Orthorhombic Y2Sc5InN8 from first principles

The starting structure is that of YSc3N4 (I4/mmm), with 1/6 of the Sc replaced by In in one ordered arrangement.

How was it computed?
The geometry is from r2SCAN (VASP, 520 eV cutoff) under symmetry constraints. Values from the machine-learned potential SevenNet-0 follow a separate relaxation.

Computing times, on virtual CPUs of a shared Intel Xeon server
Method | k-points | One run
r2SCAN (VASP) | 5×5×4 | 3.8 min on 4 CPUs
mBJ (VASP) | 5×5×4 | 27 min on 2 CPUs
SevenNet-0 | n/a | under 1 s on 1 CPU
One run is the wall time to compute the 16-atom cell from scratch, at fixed geometry with those k-points, plus any analysis of its bands, orbitals and charges, which differs between methods.

Where are the atoms?
data_Y2Sc5InN8
_symmetry_space_group_name_H-M 'C222'
_symmetry_Int_Tables_number 21
_cell_length_a 6.569
_cell_length_b 9.24
_cell_length_c 6.572
_cell_angle_alpha 90
_cell_angle_beta 90
_cell_angle_gamma 90
loop_
_atom_site_label
_atom_site_fract_x
_atom_site_fract_y
_atom_site_fract_z
N1 0 0.2469 0
N2 0.2552 0.0081 0.2428
N3 0 0.2593 0.5
Sc1 0 0.5 0
Sc2 0.25 0.25 0.2468
Sc3 0 0 0
Sc4 0 0.5 0.5
Y1 0.25 0.25 0.7488
In1 0 0 0.5

Y has 6 N at 2.32 to 2.39 Å; Sc has 6 N at 2.22 to 2.34 Å; In has 6 N at 2.38 to 2.40 Å.

What does the calculation predict?
Property | r2SCAN | SevenNet-0
Formation energy (eV/atom) | −1.827 | −1.604
Bulk modulus (GPa) | n/a | 190

r2SCAN in the program GPAW has no result, as it didn't converge within the allowed steps. LDA in the program GPAW has no result, as it didn't converge within the allowed steps.

What is known of its stability?
At 0 K, PBEsol in the program VASP finds no imaginary vibration at the zone centre.